Relaxed structures: TiNbC2

In TiNbC2, every Ti atom was replaced by Sc, V or Zr. Each began in the structure of TiNbC2, and the atoms and the lattice relaxed within its symmetry.

TiNbC2 (R-3m), relaxed in AM05 (Quantum ESPRESSO):
{"group": "R-3m", "cell": {"a": 3.094, "c": 15.117}, "sites": [["C", "6c", 0, 0, 0.2521], ["Nb", "3b", 0, 0, 0.5], ["Ti", "3a", 0, 0, 0]]}

TiNbC2 (R-3m), relaxed in r2SCAN-L (VASP):
{"group": "R-3m", "cell": {"a": 3.122, "c": 15.265}, "sites": [["C", "6c", 0, 0, 0.2519], ["Nb", "3b", 0, 0, 0.5], ["Ti", "3a", 0, 0, 0]]}

ScNbC2 (R-3m), relaxed in r2SCAN (our DFT code):
{"group": "R-3m", "cell": {"a": 3.202, "c": 15.911}, "sites": [["C", "6c", 0, 0, 0.2452], ["Nb", "3b", 0, 0, 0.5], ["Sc", "3a", 0, 0, 0]]}

ScNbC2 (R-3m), relaxed in AM05 (Quantum ESPRESSO):
{"group": "R-3m", "cell": {"a": 3.173, "c": 15.767}, "sites": [["C", "6c", 0, 0, 0.2456], ["Nb", "3b", 0, 0, 0.5], ["Sc", "3a", 0, 0, 0]]}

ScNbC2 (R-3m), relaxed in r2SCAN-L (VASP):
{"group": "R-3m", "cell": {"a": 3.203, "c": 15.903}, "sites": [["C", "6c", 0, 0, 0.2453], ["Nb", "3b", 0, 0, 0.5], ["Sc", "3a", 0, 0, 0]]}

ScNbC2 (R-3m), relaxed in LDA (SIESTA):
{"group": "R-3m", "cell": {"a": 3.16, "c": 15.677}, "sites": [["C", "6c", 0, 0, 0.2461], ["Nb", "3b", 0, 0, 0.5], ["Sc", "3a", 0, 0, 0]]}

VNbC2 (R-3m), relaxed in AM05 (Quantum ESPRESSO):
{"group": "R-3m", "cell": {"a": 3.044, "c": 14.748}, "sites": [["C", "6c", 0, 0, 0.2554], ["Nb", "3b", 0, 0, 0.5], ["V", "3a", 0, 0, 0]]}

VNbC2 (R-3m), relaxed in r2SCAN-L (VASP):
{"group": "R-3m", "cell": {"a": 3.075, "c": 14.903}, "sites": [["C", "6c", 0, 0, 0.255], ["Nb", "3b", 0, 0, 0.5], ["V", "3a", 0, 0, 0]]}

VNbC2 (R-3m), relaxed in LDA (SIESTA):
{"group": "R-3m", "cell": {"a": 3.038, "c": 14.733}, "sites": [["C", "6c", 0, 0, 0.2557], ["Nb", "3b", 0, 0, 0.5], ["V", "3a", 0, 0, 0]]}

ZrNbC2 (R-3m), relaxed in AM05 (Quantum ESPRESSO):
{"group": "R-3m", "cell": {"a": 3.211, "c": 15.809}, "sites": [["C", "6c", 0, 0, 0.2461], ["Nb", "3b", 0, 0, 0.5], ["Zr", "3a", 0, 0, 0]]}

ZrNbC2 (R-3m), relaxed in r2SCAN-L (VASP):
{"group": "R-3m", "cell": {"a": 3.242, "c": 15.947}, "sites": [["C", "6c", 0, 0, 0.2461], ["Nb", "3b", 0, 0, 0.5], ["Zr", "3a", 0, 0, 0]]}

ZrNbC2 (R-3m), relaxed in LDA (SIESTA):
{"group": "R-3m", "cell": {"a": 3.204, "c": 15.763}, "sites": [["C", "6c", 0, 0, 0.2462], ["Nb", "3b", 0, 0, 0.5], ["Zr", "3a", 0, 0, 0]]}

ScNbC2 (R-3m), held on the lattice of TiNbC2, relaxed in r2SCAN (our DFT code):
{"group": "R-3m", "cell": {"a": 3.119, "c": 15.248}, "sites": [["C", "6c", 0, 0, 0.2464], ["Nb", "3b", 0, 0, 0.5], ["Sc", "3a", 0, 0, 0]]}

ScNbC2 (R-3m), held on the lattice of TiNbC2, relaxed in PBEsol (our DFT code):
{"group": "R-3m", "cell": {"a": 3.096, "c": 15.13}, "sites": [["C", "6c", 0, 0, 0.2469], ["Nb", "3b", 0, 0, 0.5], ["Sc", "3a", 0, 0, 0]]}

ScNbC2 (R-3m), held on the lattice of TiNbC2, relaxed in AM05 (Quantum ESPRESSO):
{"group": "R-3m", "cell": {"a": 3.094, "c": 15.116}, "sites": [["C", "6c", 0, 0, 0.2469], ["Nb", "3b", 0, 0, 0.5], ["Sc", "3a", 0, 0, 0]]}

ScNbC2 (R-3m), held on the lattice of TiNbC2, relaxed in r2SCAN-L (VASP):
{"group": "R-3m", "cell": {"a": 3.122, "c": 15.265}, "sites": [["C", "6c", 0, 0, 0.2465], ["Nb", "3b", 0, 0, 0.5], ["Sc", "3a", 0, 0, 0]]}

ScNbC2 (R-3m), held on the lattice of TiNbC2, relaxed in LDA (SIESTA):
{"group": "R-3m", "cell": {"a": 3.085, "c": 15.072}, "sites": [["C", "6c", 0, 0, 0.2473], ["Nb", "3b", 0, 0, 0.5], ["Sc", "3a", 0, 0, 0]]}
